Crystal record: Mn4Fe8CoNi3 (I4mm)

This crystal was modelled from MnFe2Co (P4mm; itself made from MnFe3 by substitution) by replacing 75% of the Co by Ni in an ordered pattern.

Method
We optimised the atoms and lattice with plane-wave r2SCAN in VASP, keeping the symmetry. For comparison we relaxed it with PBEsol (VASP) and the machine-learned potential SevenNet-l3i5.

Computing times, on virtual CPUs of a shared Intel Xeon server
Method | k-points | One run
r2SCAN (VASP) | 6×6×6 | 7.2 min on 16 CPUs
PBEsol (VASP) | 6×6×6 | 3.5 min on 12 CPUs
SevenNet-l3i5 | n/a | 1.6 s on 1 CPU
One run is the wall time to compute the 16-atom cell from scratch, at fixed geometry with those k-points, plus any analysis of its bands, orbitals and charges, which differs between methods.

r2SCAN tends to overstate a metal's moments. The formation energy's elemental references include antiferromagnetic fcc Mn. The density of states is a broadened average over interpolated bands, and can be 20% or more from the value at the Fermi level itself. The spins were started parallel, and another order may lie lower.

Structure
The crystal is tetragonal, I4mm (No. 107), with a = 5.698 Å, c = 11.846 Å. Its sites are Mn 8c (0.251, 0.251, 0.2516); Fe 2a (0, 0, 0.1213), 4b (0, 1/2, 0.1193), 2a (0, 0, 0.6189), 8c (0.253, 0.253, 0.4991); Ni 2a (0, 0, 0.3794), 4b (0, 1/2, 0.3790); Co 2a (0, 0, 0.8810).

Properties
Property | Method and value
Formation energy (eV/atom) | r2SCAN gives −0.055, PBEsol gives 0.077, SevenNet-l3i5 gives −0.023
Spin moment per atom (μB) | r2SCAN gives 2.50, PBEsol gives 1.92
Volume per atom (Å³) | r2SCAN gives 12.02, PBEsol gives 11.02, SevenNet-l3i5 gives 11.16
Density of states within 0.4 eV of E_F (states/eV per atom) | r2SCAN gives 0.66, PBEsol gives 1.18

It has no band gap in r2SCAN, and the states at the Fermi level are mainly Fe d.

Stability
At 0 K, SevenNet-l3i5 finds it unstable, with imaginary vibration at the zone centre (down to 79i cm⁻¹). Its r2SCAN energy of mixing from MnFe2Co and MnFe2Ni in the P4mm structure is −4 meV/atom.